Computed properties of Ta2Ru3Al (Cmmm)

This crystal was derived from Nb2Ru3Al (Cmmm) by replacing Nb by Ta.

Method
The geometry is from r2SCAN (our DFT code, 500 eV cutoff) under symmetry constraints. Values from the hybrid HSE06 (our DFT code) follow a separate relaxation.

Computing times, on virtual CPUs of a shared AMD EPYC server
Method | k-points | One run
r2SCAN (our DFT code) | 9×9×13 | 87 s on 1 CPU
OFR2 (VASP) | 9×9×13 | not given
r2SCAN+SOC (our DFT code) | 9×9×13 | 87 s on 2 CPUs
HSE06 (our DFT code) | 7×7×11 | 40 s on 6 CPUs
One run is the wall time to compute the 6-atom cell from scratch, at fixed geometry with those k-points, plus any analysis of its bands, orbitals and charges, which differs between methods.

The plasma energy is the unscreened one, from the bands' slopes on the Fermi surface, which was sampled on a fine grid of its own, and not on the k-mesh. It is not the plasmon's energy, which is shifted by transitions between bands. Among metals that have been measured, Drude fits to optical data mostly come within 10% of such values for simple and noble metals. They are up to about 40% lower for transition metals and their compounds, and lower still for strongly correlated ones. The mean over directions is a root mean square. Spin-orbit coupling can matter with Ta: in tests on metals with 5d elements, it lowered the plasma energy by 5% typically and 17% at most. The resistivity is only the part that phonons cause in a perfect, ordered crystal, by the Boltzmann equation with harmonic phonons and no thermal expansion. In tests, half of 74 compounds measured 1.1 to 2 times r2SCAN's value, or 1.2 to 2.1 times PBEsol's, in part from their defects. A quarter measured more, carbides often several times as much, and a few about a third less than was computed. Spin-orbit coupling is left out, and can matter with Ta: in tests with Ta, W, Re, Ir and Pt, leaving it out put the resistivity 4 to 36% low. With a mean free path under about 3 nm a real metal's resistivity begins to saturate. That is left out, and may be why PBEsol puts titanium's and vanadium's about 25% high. Vanadium's is 60% high in r2SCAN, which makes its coupling too strong. The mean over directions is the inverse of the mean conductivity, and is near a polycrystal's value. HSE06 tends to make a metal's bands too wide and its moments too large, so a GGA is often nearer to measurement.

Structure
The crystal is orthorhombic (Cmmm). Its primitive cell in POSCAR format:
Ta2Ru3Al
1.0
2.1865 -6.5804 0
2.1865 6.5804 0
0 0 3.1076
Al Ta Ru
1 2 3
Direct
0 0 0
0.6639 0.3361 0
0.3361 0.6639 0
0.5 0.5 0.5
0.8356 0.1644 0.5
0.1644 0.8356 0.5

Properties
Property | r2SCAN | HSE06
Formation energy (eV/atom) | −0.611 | −0.763
Volume per atom (Å³) | 14.90 | 14.77
Resistivity from phonons at 300 K (mean over directions), in μΩ cm | 77.0 | n/a
Drude plasma energy (mean over directions), in eV | 3.82 | n/a

It has no band gap in r2SCAN, and the states at the Fermi level are mainly Ru d and Ta d. It has none in HSE06 either.

Stability
At 0 K, r2SCAN finds no imaginary vibration in a supercell of 216 atoms.